Relaxed structures: Cd2SeTe

A uniaxial stress strained Cd2SeTe along [100]. Positive strain is tensile. Indices refer to the conventional cell of the ordered crystal (P-4m2). On the cubic axes of the simpler crystal in which Se and Te aren't told apart, [100] is of the type <110>. The atoms and the rest of the lattice relaxed, so that the only stress is the imposed one.

Cd2SeTe (P-4m2), +1% uniaxial strain along [100], relaxed in r2SCAN (VASP):
{"group": "Pmm2", "cell": {"a": 4.498, "b": 4.542, "c": 6.28}, "sites": [["Cd", "1b", 0, 0.5, 0.7332], ["Cd", "1c", 0.5, 0, 0.2688], ["Se", "1d", 0.5, 0.5, 0.499], ["Te", "1a", 0, 0, 0.999]]}

Cd2SeTe (P-4m2), +1% uniaxial strain along [100], relaxed in PBEsol (VASP):
{"group": "Pmm2", "cell": {"a": 4.457, "b": 4.501, "c": 6.226}, "sites": [["Cd", "1b", 0, 0.5, 0.7335], ["Cd", "1c", 0.5, 0, 0.2685], ["Se", "1d", 0.5, 0.5, 0.499], ["Te", "1a", 0, 0, 0.999]]}

Cd2SeTe (P-4m2), +1% uniaxial strain along [100], relaxed in LDA (CP2K):
{"group": "Pmm2", "cell": {"a": 4.422, "b": 4.466, "c": 6.185}, "sites": [["Cd", "1b", 0, 0.5, 0.733], ["Cd", "1c", 0.5, 0, 0.269], ["Se", "1d", 0.5, 0.5, 0.499], ["Te", "1a", 0, 0, 0.999]]}

Cd2SeTe (P-4m2), +2% uniaxial strain along [100], relaxed in r2SCAN (VASP):
{"group": "Pmm2", "cell": {"a": 4.5, "b": 4.587, "c": 6.233}, "sites": [["Cd", "1b", 0, 0.5, 0.7341], ["Cd", "1c", 0.5, 0, 0.2699], ["Se", "1d", 0.5, 0.5, 0.498], ["Te", "1a", 0, 0, 0.998]]}

Cd2SeTe (P-4m2), +2% uniaxial strain along [100], relaxed in PBEsol (VASP):
{"group": "Pmm2", "cell": {"a": 4.458, "b": 4.545, "c": 6.18}, "sites": [["Cd", "1b", 0, 0.5, 0.7344], ["Cd", "1c", 0.5, 0, 0.2697], ["Se", "1d", 0.5, 0.5, 0.498], ["Te", "1a", 0, 0, 0.998]]}

Cd2SeTe (P-4m2), +2% uniaxial strain along [100], relaxed in LDA (CP2K):
{"group": "Pmm2", "cell": {"a": 4.423, "b": 4.51, "c": 6.14}, "sites": [["Cd", "1b", 0, 0.5, 0.7339], ["Cd", "1c", 0.5, 0, 0.2701], ["Se", "1d", 0.5, 0.5, 0.498], ["Te", "1a", 0, 0, 0.998]]}

Cd2SeTe (P-4m2), +3% uniaxial strain along [100], relaxed in r2SCAN (VASP):
{"group": "Pmm2", "cell": {"a": 4.502, "b": 4.632, "c": 6.184}, "sites": [["Cd", "1b", 0, 0.5, 0.7348], ["Cd", "1c", 0.5, 0, 0.2711], ["Se", "1d", 0.5, 0.5, 0.497], ["Te", "1a", 0, 0, 0.9971]]}

Cd2SeTe (P-4m2), +3% uniaxial strain along [100], relaxed in PBEsol (VASP):
{"group": "Pmm2", "cell": {"a": 4.459, "b": 4.59, "c": 6.133}, "sites": [["Cd", "1b", 0, 0.5, 0.7352], ["Cd", "1c", 0.5, 0, 0.2708], ["Se", "1d", 0.5, 0.5, 0.497], ["Te", "1a", 0, 0, 0.997]]}

Cd2SeTe (P-4m2), +3% uniaxial strain along [100], relaxed in PBEsol+D3(BJ) (GPAW):
{"group": "Pmm2", "cell": {"a": 4.401, "b": 4.527, "c": 6.03}, "sites": [["Cd", "1b", 0, 0.5, 0.7354], ["Cd", "1c", 0.5, 0, 0.2711], ["Se", "1d", 0.5, 0.5, 0.4967], ["Te", "1a", 0, 0, 0.9968]]}

Cd2SeTe (P-4m2), +3% uniaxial strain along [100], relaxed in LDA (CP2K):
{"group": "Pmm2", "cell": {"a": 4.423, "b": 4.554, "c": 6.093}, "sites": [["Cd", "1b", 0, 0.5, 0.7348], ["Cd", "1c", 0.5, 0, 0.2713], ["Se", "1d", 0.5, 0.5, 0.4969], ["Te", "1a", 0, 0, 0.997]]}

Cd2SeTe (P-4m2), +3% uniaxial strain along [100], other dimensions held, relaxed in r2SCAN (VASP):
{"group": "Pmm2", "cell": {"a": 4.497, "b": 4.632, "c": 6.326}, "sites": [["Cd", "1b", 0, 0.5, 0.7353], ["Cd", "1c", 0.5, 0, 0.2703], ["Se", "1d", 0.5, 0.5, 0.4972], ["Te", "1a", 0, 0, 0.9972]]}

Cd2SeTe (P-4m2), +3% uniaxial strain along [100], other dimensions held, relaxed in PBEsol (VASP):
{"group": "Pmm2", "cell": {"a": 4.456, "b": 4.59, "c": 6.273}, "sites": [["Cd", "1b", 0, 0.5, 0.7356], ["Cd", "1c", 0.5, 0, 0.27], ["Se", "1d", 0.5, 0.5, 0.4972], ["Te", "1a", 0, 0, 0.9971]]}

Cd2SeTe (P-4m2), +3% uniaxial strain along [100], other dimensions held, relaxed in LDA (CP2K):
{"group": "Pmm2", "cell": {"a": 4.422, "b": 4.554, "c": 6.23}, "sites": [["Cd", "1b", 0, 0.5, 0.7351], ["Cd", "1c", 0.5, 0, 0.2705], ["Se", "1d", 0.5, 0.5, 0.4972], ["Te", "1a", 0, 0, 0.9971]]}
